Relaxed structures: Pd3S

Films of Pd3S with (100) faces were cut to different thicknesses. Each has the bulk's composition, and bare surfaces. The in-plane lattice was held at the bulk's, and all atoms relaxed.

The (100) surface of Pd3S (Cmcm), 3.7 Å film, relaxed in r2SCAN:
8
Lattice="6.4097 0 0 0 5.3523 0 0 0 15.8581" pbc="T T F"
Pd 1.602 0.725 6.577
Pd 4.807 4.627 6.577
S 4.807 1.062 7.929
Pd 0 2.676 7.929
Pd 3.205 2.676 7.929
S 1.602 4.29 7.929
Pd 1.602 0.725 9.281
Pd 4.807 4.627 9.281

The (100) surface of Pd3S (Cmcm), 3.7 Å film, relaxed in PBEsol:
8
Lattice="6.2014 0 0 0 5.3402 0 0 0 15.8581" pbc="T T F"
Pd 1.55 0.713 6.581
Pd 4.651 4.627 6.581
S 4.651 1.038 7.929
Pd 0 2.67 7.929
Pd 3.101 2.67 7.929
S 1.55 4.303 7.929
Pd 1.55 0.713 9.277
Pd 4.651 4.627 9.277

The (100) surface of Pd3S (Cmcm), 7.3 Å film, relaxed in r2SCAN:
16
Lattice="6.4097 0 0 0 5.3523 0 0 0 19.519" pbc="T T F"
Pd 1.602 0.761 6.645
Pd 4.807 4.591 6.645
Pd 0 2.676 7.829
Pd 3.205 2.676 7.829
S 4.807 1.061 7.942
S 1.602 4.291 7.942
Pd 1.602 0.826 9.377
Pd 4.807 4.526 9.377
Pd 4.807 1.85 10.142
Pd 1.602 3.502 10.142
S 1.602 1.615 11.577
S 4.807 3.737 11.577
Pd 0 0 11.69
Pd 3.205 0 11.69
Pd 4.807 1.915 12.874
Pd 1.602 3.437 12.874

The (100) surface of Pd3S (Cmcm), 7.3 Å film, relaxed in PBEsol:
16
Lattice="6.2014 0 0 0 5.3402 0 0 0 19.519" pbc="T T F"
Pd 1.55 0.733 6.644
Pd 4.651 4.608 6.644
Pd 0 2.67 7.826
Pd 3.101 2.67 7.826
S 4.651 1.032 7.962
S 1.55 4.308 7.962
Pd 1.55 0.84 9.38
Pd 4.651 4.501 9.38
Pd 4.651 1.831 10.139
Pd 1.55 3.51 10.139
S 1.55 1.638 11.557
S 4.651 3.702 11.557
Pd 0 0 11.693
Pd 3.101 0 11.693
Pd 4.651 1.938 12.875
Pd 1.55 3.403 12.875

The (100) surface of Pd3S (Cmcm), 11.0 Å film, relaxed in r2SCAN:
24
Lattice="6.4097 0 0 0 5.3523 0 0 0 23.1799" pbc="T T F"
Pd 1.602 0.746 6.624
Pd 4.807 4.606 6.624
Pd 0 2.676 7.8
Pd 3.205 2.676 7.8
S 4.807 1.065 7.941
S 1.602 4.288 7.941
Pd 1.602 0.84 9.353
Pd 4.807 4.512 9.353
Pd 4.807 1.866 10.141
Pd 1.602 3.487 10.141
Pd 0 0 11.59
Pd 3.205 0 11.59
S 1.602 1.656 11.59
S 4.807 3.696 11.59
Pd 4.807 1.866 13.039
Pd 1.602 3.487 13.039
Pd 1.602 0.84 13.827
Pd 4.807 4.512 13.827
S 4.807 1.065 15.239
S 1.602 4.288 15.239
Pd 0 2.676 15.38
Pd 3.205 2.676 15.38
Pd 1.602 0.746 16.556
Pd 4.807 4.606 16.556

The (100) surface of Pd3S (Cmcm), 11.0 Å film, relaxed in PBEsol:
24
Lattice="6.2014 0 0 0 5.3402 0 0 0 23.1799" pbc="T T F"
Pd 1.55 0.722 6.637
Pd 4.651 4.618 6.637
Pd 0 2.67 7.81
Pd 3.101 2.67 7.81
S 4.651 1.036 7.968
S 1.55 4.304 7.968
Pd 1.55 0.849 9.366
Pd 4.651 4.492 9.366
Pd 4.651 1.854 10.143
Pd 1.55 3.486 10.143
Pd 0 0 11.59
Pd 3.101 0 11.59
S 1.55 1.68 11.59
S 4.651 3.661 11.59
Pd 4.651 1.854 13.037
Pd 1.55 3.486 13.037
Pd 1.55 0.849 13.814
Pd 4.651 4.492 13.814
S 4.651 1.036 15.212
S 1.55 4.304 15.212
Pd 0 2.67 15.37
Pd 3.101 2.67 15.37
Pd 1.55 0.722 16.543
Pd 4.651 4.618 16.543

The (100) surface of Pd3S (Cmcm), 14.6 Å film, relaxed in r2SCAN:
32
Lattice="6.4097 0 0 0 5.3523 0 0 0 26.8408" pbc="T T F"
Pd 1.602 0.747 6.615
Pd 4.807 4.605 6.615
Pd 0 2.676 7.802
Pd 3.205 2.676 7.802
S 4.807 1.064 7.932
S 1.602 4.289 7.932
Pd 1.602 0.84 9.34
Pd 4.807 4.512 9.34
Pd 4.807 1.863 10.13
Pd 1.602 3.489 10.13
Pd 0 0 11.577
Pd 3.205 0 11.577
S 1.602 1.652 11.581
S 4.807 3.7 11.581
Pd 4.807 1.849 13.009
Pd 1.602 3.503 13.009
Pd 1.602 0.827 13.832
Pd 4.807 4.525 13.832
S 4.807 1.024 15.26
Pd 0 2.676 15.264
Pd 3.205 2.676 15.264
S 1.602 4.328 15.26
Pd 1.602 0.813 16.711
Pd 4.807 4.539 16.711
Pd 4.807 1.836 17.501
Pd 1.602 3.516 17.501
S 1.602 1.612 18.909
S 4.807 3.74 18.909
Pd 0 0 19.039
Pd 3.205 0 19.039
Pd 4.807 1.929 20.226
Pd 1.602 3.423 20.226

The (100) surface of Pd3S (Cmcm), 14.6 Å film, relaxed in PBEsol:
32
Lattice="6.2014 0 0 0 5.3402 0 0 0 26.8408" pbc="T T F"
Pd 1.55 0.724 6.637
Pd 4.651 4.616 6.637
Pd 0 2.67 7.818
Pd 3.101 2.67 7.818
S 4.651 1.035 7.967
S 1.55 4.305 7.967
Pd 1.55 0.85 9.362
Pd 4.651 4.49 9.362
Pd 4.651 1.85 10.14
Pd 1.55 3.49 10.14
Pd 0 0 11.585
Pd 3.101 0 11.585
S 1.55 1.677 11.59
S 4.651 3.664 11.59
Pd 4.651 1.843 13.017
Pd 1.55 3.498 13.017
Pd 1.55 0.828 13.824
Pd 4.651 4.513 13.824
S 4.651 0.993 15.251
Pd 0 2.67 15.255
Pd 3.101 2.67 15.255
S 1.55 4.347 15.251
Pd 1.55 0.82 16.701
Pd 4.651 4.521 16.701
Pd 4.651 1.82 17.478
Pd 1.55 3.52 17.478
S 1.55 1.635 18.874
S 4.651 3.705 18.874
Pd 0 0 19.023
Pd 3.101 0 19.023
Pd 4.651 1.946 20.204
Pd 1.55 3.394 20.204
